Relaxed structures: MgPbO2

In MgPbO2, every Mg atom was replaced by Zn or Cd. Each began in the structure of MgPbO2, and the atoms and the lattice relaxed within its symmetry.

ZnPbO2 (P4mm), unstable to distortion according to a learned potential, relaxed in rev-vdW-DF2 (VASP):
{"group": "P4mm", "cell": {"a": 3.987, "c": 12.866}, "sites": [["O", "2c", 0, 0.5, 0.0223], ["O", "2c", 0, 0.5, 0.2809], ["O", "2c", 0, 0.5, 0.679], ["Pb", "1a", 0, 0, 0.3758], ["Pb", "1a", 0, 0, 0.7745], ["Pb", "1b", 0.5, 0.5, 0.5861], ["Zn", "1a", 0, 0, 0.0495], ["Zn", "1b", 0.5, 0.5, 0.0022], ["Zn", "1b", 0.5, 0.5, 0.2473]]}

CdPbO2 (P4mm), unstable to distortion according to a learned potential, relaxed in rev-vdW-DF2 (VASP):
{"group": "P4mm", "cell": {"a": 4.194, "c": 11.994}, "sites": [["Cd", "1a", 0, 0, 0.0857], ["Cd", "1b", 0.5, 0.5, 0.2236], ["Cd", "1b", 0.5, 0.5, 0.9597], ["O", "2c", 0, 0.5, 0.0197], ["O", "2c", 0, 0.5, 0.2893], ["O", "2c", 0, 0.5, 0.682], ["Pb", "1a", 0, 0, 0.3835], ["Pb", "1a", 0, 0, 0.7769], ["Pb", "1b", 0.5, 0.5, 0.5885]]}

CdPbO2 (P4mm), held on the lattice of MgPbO2, relaxed in rev-vdW-DF2 (VASP):
{"group": "P4mm", "cell": {"a": 3.985, "c": 13.355}, "sites": [["Cd", "1a", 0, 0, 0.1031], ["Cd", "1b", 0.5, 0.5, 0.2041], ["Cd", "1b", 0.5, 0.5, 0.9644], ["O", "2c", 0, 0.5, 0.0326], ["O", "2c", 0, 0.5, 0.2785], ["O", "2c", 0, 0.5, 0.6849], ["Pb", "1a", 0, 0, 0.3682], ["Pb", "1a", 0, 0, 0.7756], ["Pb", "1b", 0.5, 0.5, 0.5926]]}
